Crystal record: La2Cu4Zn3Hg (C222)

La2Cu4Zn3Hg was modelled from LaCu2Zn2 (I4/mmm) by replacing 25% of the Zn by Hg in an ordered pattern.

How was it computed?
Structure relaxed by PBEsol in a DFT program. Relaxed separately: the machine-learned potential PET-OMat-S and r2SCAN.

Computing times, on virtual CPUs of a shared AMD EPYC server
Method | k-points | One run
PBEsol | 8×8×8 | 2.8 min on 1 CPU
r2SCAN | 8×8×8 | 3.1 min on 1 CPU
PET-OMat-S | n/a | under 1 s on 1 CPU
One run is the wall time to compute the 10-atom cell from scratch, at fixed geometry with those k-points, plus any analysis of its bands, orbitals and charges, which differs between methods.

The density of states is a broadened average over interpolated bands, and can be 20% or more from the value at the Fermi level itself. The k-mesh alone changes the proportions of a cell here by 0.9%, so axial ratios and single lattice constants are uncertain by about that much.

What does the calculation predict?
Property | Method and value
Formation energy (eV/atom) | PBEsol gives −0.214, PET-OMat-S gives −0.234, r2SCAN gives −0.235
Volume per atom (Å³) | PBEsol gives 18.26, PET-OMat-S gives 19.27, r2SCAN gives 18.83
Bulk modulus (GPa) | PBEsol gives 86, PET-OMat-S gives 73, r2SCAN gives 82
Density of states within 0.4 eV of E_F (states/eV per atom) | PBEsol gives 0.63, r2SCAN gives 0.60
Shear modulus (GPa) | PBEsol gives 16, PET-OMat-S gives 16, r2SCAN gives 14

It has no band gap in PBEsol.

What is known of its stability?
At 0 K, PBEsol finds no imaginary vibration at the zone centre. Its PBEsol energy of mixing from LaCu2Zn2 and LaCu2Hg2 in the I4/mmm structure is +3 meV/atom.

Where are the atoms?
The crystal is orthorhombic (C222). Its primitive cell in POSCAR format:
La2Cu4Zn3Hg
1.0
5.8391 0 0
0 0 -5.708
0 5.4788 2.854
Cu Hg Zn La
4 1 3 2
Direct
0.0135 0.3778 0.7793
0.4865 0.9015 0.7793
0.4865 0.0985 0.2207
0.0135 0.6222 0.2207
0.75 0.5 0.5
0.25 0 0.5
0.75 0 0.5
0.25 0.5 0.5
0.9979 0 0
0.5021 0.5 0